Computed properties of Sc4HfCd5 (P4/mmm)

This crystal was modelled from Sc4ZrZn5 (P4/mmm) by replacing Zn by Cd, then replacing Zr by Hf.

Structure relaxed by r2SCAN in our DFT code. Also run on that structure: PBEsol+SOC (VASP). Relaxed separately: PBEsol (our DFT code) and the machine-learned potential MACE-MPA-0.

Computing times, on virtual CPUs of a shared AMD EPYC server
Method | k-points | One run
r2SCAN (our DFT code) | 9×9×2 | 66 s on 1 CPU
PBEsol (our DFT code) | 9×9×2 | 36 s on 1 CPU
PBEsol+SOC (VASP) | 9×9×2 | not given
r2SCAN (our DFT code, second run) | 9×9×2 | 48 s on 1 CPU
TM (VASP) | 9×9×2 | not given
MACE-MPA-0 | n/a | under 1 s on 1 CPU
One run is the wall time to compute the 10-atom cell from scratch, at fixed geometry with those k-points, plus any analysis of its bands, orbitals and charges, which differs between methods.

The density of states is a broadened average over interpolated bands, and can be 20% or more from the value at the Fermi level itself.

data_Sc4HfCd5
_symmetry_space_group_name_H-M 'P4/mmm'
_symmetry_Int_Tables_number 123
_cell_length_a 3.495
_cell_length_b 3.495
_cell_length_c 17.695
_cell_angle_alpha 90
_cell_angle_beta 90
_cell_angle_gamma 90
loop_
_atom_site_label
_atom_site_fract_x
_atom_site_fract_y
_atom_site_fract_z
Sc1 0 0 0.1979
Sc2 0 0 0.3994
Cd1 0.5 0.5 0.5
Cd2 0.5 0.5 0.0988
Cd3 0.5 0.5 0.2978
Hf1 0 0 0

At 0 K, PBEsol finds no imaginary vibration at the zone centre.

Formation energy (eV/atom): r2SCAN gives −0.256, PBEsol gives −0.249, MACE-MPA-0 gives −0.217
Volume per atom (Å³): r2SCAN gives 21.61, PBEsol gives 20.97, MACE-MPA-0 gives 22.07
Bulk modulus (GPa): r2SCAN gives 79, PBEsol gives 82, MACE-MPA-0 gives 71
Density of states at E_F (states/eV per atom): r2SCAN gives 0.87, PBEsol gives 1.06, PBEsol+SOC gives 1.07
Shear modulus (GPa): r2SCAN gives 36, PBEsol gives 35, MACE-MPA-0 gives 32
Debye temperature from elasticity (K): r2SCAN gives 269, PBEsol gives 263, MACE-MPA-0 gives 253
Highest phonon at Γ (cm⁻¹): PBEsol gives 199, MACE-MPA-0 gives 173

It has no band gap in r2SCAN, and the states at the Fermi level are mainly Sc d.